Monoclinic Pd2CoPtGe4 from first principles

This crystal was derived from PdNiGe2 (Pmn21; itself made from NiGe by substitution) by replacing 50% of the Ni by Pt in an ordered pattern, then replacing Ni by Co.

Method
We optimised the atoms and lattice with plane-wave PBEsol in GPAW, keeping the symmetry. For comparison we relaxed it with the machine-learned potential MACE-MPA-0 and optB88-vdW (VASP).

Computing times, on virtual CPUs of a shared server
Method | k-points | One run
PBEsol (GPAW) | 11×7×7 | 4.1 min on 8 CPUs
optB88-vdW (VASP) | 11×7×7 | not given
MACE-MPA-0 | n/a | under 1 s on 1 CPU
One run is the wall time to compute the 8-atom cell from scratch, at fixed geometry with those k-points, plus any analysis of its bands, orbitals and charges, which differs between methods.

The density of states is a broadened average over interpolated bands, and can be 20% or more from the value at the Fermi level itself. The properties listed below are for a state with no moment on Co.

Structure
Monoclinic, Pm (No. 6), with a = 5.607 Å, b = 3.522 Å, c = 6.109 Å, β = 90.2°
Pt 1b (0.251, 1/2, 0.309)
Co 1a (0.754, 0, 0.806)
Ge 1b (0.042, 1/2, 0.905), 1a (0.442, 0, 0.071), 1b (0.578, 1/2, 0.598), 1a (0.928, 0, 0.431)
Pd 1a (0.258, 0, 0.693), 1b (0.747, 1/2, 0.188)

Properties
Formation energy (eV/atom): PBEsol gives −0.461, MACE-MPA-0 gives −0.398, optB88-vdW gives −0.369
Volume per atom (Å³): PBEsol gives 15.08, MACE-MPA-0 gives 15.66, optB88-vdW gives 15.97
Bulk modulus (GPa): MACE-MPA-0 gives 135
Density of states at E_F (states/eV per atom): PBEsol gives 0.32, optB88-vdW gives 0.36

It has no band gap in PBEsol.

Stability
At 0 K, MACE-MPA-0 finds no imaginary vibration in a supercell of 64 atoms.